Relaxed structures: Mo2S3Te

Sheets with different numbers of (001) layers were taken from layered Mo2S3Te, stacked as in the bulk. Indices refer to the conventional cell of the ordered crystal (Pmc21). On the hexagonal axes of the simpler crystal in which S and Te aren't told apart, (001) is of the type {0001}. Each sheet stands free in vacuum, and its atoms and in-plane lattice relaxed.

A sheet of Mo2S3Te (Pmc21), 1 layer, relaxed in r2SCAN+rVV10:
6
Lattice="5.6131 0 0 0 3.2608 0 0 0 16.5344" pbc="T T F"
Te 3.715 0 6.533
S 0.911 1.63 6.939
Mo 1.814 0 8.46
Mo 4.687 1.63 8.464
S 3.715 0 9.946
S 0.92 1.63 10.014

A sheet of Mo2S3Te (Pmc21), 1 layer, relaxed in rVV10:
6
Lattice="5.6848 0 0 0 3.3061 0 0 0 16.5344" pbc="T T F"
Te 3.762 0 6.498
S 0.922 1.653 6.921
Mo 1.836 0 8.463
Mo 4.747 1.653 8.468
S 3.762 0 9.967
S 0.932 1.653 10.038

A sheet of Mo2S3Te (Pmc21), 2 layers, relaxed in r2SCAN+rVV10:
12
Lattice="5.6144 0 0 0 3.261 0 0 0 23.1104" pbc="T T F"
Te 3.717 0 6.508
S 0.916 1.631 6.916
Mo 1.819 0 8.439
Mo 4.69 1.631 8.438
S 3.724 0 9.925
S 0.918 1.631 9.99
Te 1.895 0 13.139
S 4.7 1.631 13.53
Mo 3.799 0 15.059
Mo 0.921 1.631 15.065
S 1.897 0 16.546
S 4.69 1.631 16.613

A sheet of Mo2S3Te (Pmc21), 2 layers, relaxed in rVV10:
12
Lattice="5.6874 0 0 0 3.3073 0 0 0 23.1104" pbc="T T F"
Te 3.764 0 6.478
S 0.926 1.654 6.904
Mo 1.84 0 8.446
Mo 4.749 1.654 8.446
S 3.771 0 9.951
S 0.927 1.654 10.018
Te 1.922 0 13.102
S 4.764 1.654 13.507
Mo 3.851 0 15.056
Mo 0.935 1.654 15.064
S 1.924 0 16.562
S 4.752 1.654 16.631

A sheet of Mo2S3Te (Pmc21), 3 layers, relaxed in r2SCAN+rVV10:
18
Lattice="5.6172 0 0 0 3.262 0 0 0 29.6863" pbc="T T F"
Te 3.717 0 6.499
S 0.915 1.631 6.906
Mo 1.815 0 8.429
Mo 4.693 1.631 8.428
S 3.724 0 9.912
S 0.917 1.631 9.979
Te 1.897 0 13.116
S 4.7 1.631 13.511
Mo 3.798 0 15.041
Mo 0.922 1.631 15.041
S 1.891 0 16.526
S 4.697 1.631 16.59
Te 3.72 0 19.722
S 0.914 1.631 20.116
Mo 1.816 0 21.643
Mo 4.695 1.631 21.649
S 3.719 0 23.128
S 0.925 1.631 23.195

A sheet of Mo2S3Te (Pmc21), 3 layers, relaxed in rVV10:
18
Lattice="5.6914 0 0 0 3.3091 0 0 0 29.6863" pbc="T T F"
Te 3.762 0 6.469
S 0.923 1.655 6.892
Mo 1.835 0 8.435
Mo 4.753 1.655 8.436
S 3.77 0 9.937
S 0.925 1.655 10.006
Te 1.93 0 13.084
S 4.77 1.655 13.494
Mo 3.857 0 15.044
Mo 0.942 1.655 15.045
S 1.923 0 16.548
S 4.767 1.655 16.613
Te 3.765 0 19.686
S 0.922 1.655 20.094
Mo 1.835 0 21.642
Mo 4.753 1.655 21.649
S 3.764 0 23.144
S 0.933 1.655 23.214
